Orthorhombic Lu3Mn2CoSn6 from first principles

The starting structure is that of LuMnGe2 (Cmmm), with the Mn on one of its sites replaced by Co, and Ge replaced by Sn.

Method
VASP relaxed the atoms and the lattice in PBE, with PBE PAW potentials (Mn_pv, Co, Sn_d, Lu_3), a 520 eV cutoff, Gaussian smearing of 0.1 eV and 5×5×3 k-points along the computed cell's own vectors. The spins are collinear and spin–orbit coupling is left out, so no moment has an orbital part. An atom's moment is the part within a sphere round it, so the atoms' moments needn't add up to the cell's. In a test, such moments on V to Ni lay typically 0.2 to 0.4 μB from measured ordered moments. In a test, a search of spin orders like the one below ended with antiparallel spins for three in four known antiferromagnets, and with parallel ones for seven in eight ferromagnets.

Computing times, on virtual CPUs of a shared server
Method | k-points | Work | Runs | Total CPU time
PBE (VASP) | 5×5×3 | 1 cell of 24 atoms, relaxed | 4 | 20 h
A total includes any relaxation, mostly from another method's geometry, and further runs for band edges, spin states, other properties or references, whose cells and meshes can differ.

The PBE formation energy is against the pure elements, each relaxed by the same method, and has no fitted corrections. In a test on known compounds, such values lay typically 0.05 eV per atom from measured enthalpies, and over 0.18 in one case of ten. It doesn't show whether the crystal is stable against other compounds.

Results
Property | Method and value
Net spin moment of the 24-atom cell | PBE gives 11.59 μB
Formation energy | PBE gives −0.324 eV/atom
Volume | PBE gives 21.12 Å³ per atom

In PBE the state given has parallel spins, and no gap or one of under 0.1 eV. Its spins started with sizes of 4 μB on Mn and 2.5 μB on Co. The crystal was first relaxed from a start with parallel spins, and two other patterns of signs were then tried at that geometry. The first state is the one given. The nearest other had antiparallel spins that cancel, and lay 53 meV per atom of Co or Mn above it. An order that wasn't tried may lie lower. The relaxation kept the symmetry of the atoms and their starting spins. Any distortions of under 0.02 Å were then averaged out.

Structure
The crystal is orthorhombic (Cmmm). Its 24-atom cell in POSCAR format:
Lu3Mn2CoSn6
1.0
2.9335 -9.7494 0
2.9335 9.7494 0
0 0 8.8632
Mn Co Sn Lu
4 2 12 6
Direct
0.5 0 0.7425
0 0.5 0.7425
0.5 0 0.2575
0 0.5 0.2575
0.5 0.5 0.2459
0.5 0.5 0.7541
0.2013 0.7987 0.5
0.7987 0.2013 0.5
0.6362 0.3638 0.1638
0.6362 0.3638 0.8362
0.3638 0.6362 0.1638
0.3638 0.6362 0.8362
0.2442 0.2442 0
0.7558 0.7558 0
0.2498 0.2498 0.5
0.7502 0.7502 0.5
0.2067 0.7933 0
0.7933 0.2067 0
0.0934 0.9066 0.2588
0.9066 0.0934 0.7412
0.9066 0.0934 0.2588
0.0934 0.9066 0.7412
0.3593 0.6407 0.5
0.6407 0.3593 0.5

Spin moments in μB, in the same order of atoms:
PBE: 2.92 2.92 2.92 2.92 0.48 0.48 −0.09 −0.09 −0.08 −0.08 −0.08 −0.08 −0.01 −0.01 0.01 0.01 −0.08 −0.08 −0.05 −0.05 −0.05 −0.05 −0.11 −0.11